Relaxed structures: SiGe

In SiGe, every Ge atom was replaced by C or Sn. Each began in the structure of SiGe, and the atoms and the lattice relaxed within its symmetry.

SiSn (P-3m1), unstable to distortion according to a learned potential, relaxed in PBE (VASP):
{"group": "P-3m1", "cell": {"a": 4.203, "c": 7.194}, "sites": [["Si", "2d", "1/3", "2/3", 0.0443], ["Sn", "2d", "1/3", "2/3", 0.409]]}
